Relaxed structures: BaTiO3

In BaTiO3, a fraction x of the Ti atoms was replaced by Zr. Every composition used one cell of 20 atoms with 4 of these sites, and the atoms and the lattice relaxed.

Ba4ZrTi3O12 (Im-3m), unstable to distortion according to a learned potential, relaxed in PBEsol:
{"group": "Im-3m", "cell": {"a": 8.046}, "sites": [["Ba", "8c", 0.25, 0.25, 0.25], ["O", "12d", 0, 0.25, 0.5], ["O", "12e", 0, 0, 0.2581], ["Ti", "6b", 0, 0, 0.5], ["Zr", "2a", 0, 0, 0]]}

Ba4Zr3TiO12 (Im-3m), relaxed in PBEsol:
{"group": "Im-3m", "cell": {"a": 8.257}, "sites": [["Ba", "8c", 0.25, 0.25, 0.25], ["O", "12d", 0, 0.25, 0.5], ["O", "12e", 0, 0, 0.2422], ["Ti", "2a", 0, 0, 0], ["Zr", "6b", 0, 0, 0.5]]}
